Computed properties of Pt3AlNi4 (Pmm2)

Pt3AlNi4 was built from Co3PdNi4 (Pmm2; itself made from Ni by substitution) by replacing Co by Pt, then replacing Pd by Al.

Our DFT code relaxed the cell in PBEsol, with our DFT code's soft PAW datasets, plane waves to 420 eV, Gaussian smearing of 0.1 eV. A copy was also relaxed with the hybrid HSE06 (our DFT code) and the machine-learned potential MACE-MPA-0.

Computing times, on virtual CPUs of a shared AMD EPYC server
Method | k-points | One run
PBEsol (our DFT code) | 14×10×4 | 3.5 min on 2 CPUs
MGGAC (VASP) | 14×10×4 | not given
HSE06 (our DFT code) | 11×8×3 | 3.2 min on 8 CPUs
MACE-MPA-0 | n/a | under 1 s on 1 CPU
PBEsol+DMFT (w2dynamics) | 14×10×4 | not given
One run is the wall time to compute the 8-atom cell from scratch, at fixed geometry with those k-points, plus any analysis of its bands, orbitals and charges, which differs between methods. DMFT's k-points and times are for primitive cells, which can have fewer atoms, and one run covers its bands and all the iterations of its loop.

HSE06 tends to make a metal's bands too wide and its moments too large, so a GGA is often nearer to measurement. Bulk Pt3AlNi4 was computed with parallel spins. At its relaxed geometry under PBEsol, one antiparallel start ends within 15 meV per magnetic atom, so the true order is left open.

{"space_group": "Pmm2 (No. 25)", "abc_angstrom": [2.679, 3.509, 10.758], "angles": [90, 90, 90], "sites": [["Pt", "1a", 0, 0, 0.0134], ["Pt", "1d", 0.5, 0.5, 0.3824], ["Pt", "1d", 0.5, 0.5, 0.8524], ["Ni", "1a", 0, 0, 0.259], ["Ni", "1a", 0, 0, 0.506], ["Ni", "1d", 0.5, 0.5, 0.6184], ["Ni", "1a", 0, 0, 0.7302], ["Al", "1d", 0.5, 0.5, 0.1381]]}

Property | PBEsol | HSE06 | MACE-MPA-0
Formation energy (eV/atom) | −0.256 | n/a | −0.270
Spin moment per atom (μB) | 0.33 | 0.53 | n/a
Volume per atom (Å³) | 12.64 | n/a | 13.17
Bulk modulus (GPa) | 229 | n/a | 211

It has no band gap in PBEsol, and the states at the Fermi level are mainly Ni d and Pt d. It has none in HSE06 either. Dynamical mean-field theory (PBEsol+DMFT in w2dynamics; U = 8.5 eV and J = 0.93 eV on Ni d) describes the paramagnet at 600 K. Such results depend on U and J. The paramagnet is a Fermi liquid. It has a mass enhancement of 1.9 and no large unscreened d moment.

At 0 K, PBEsol finds no imaginary vibration at the zone centre.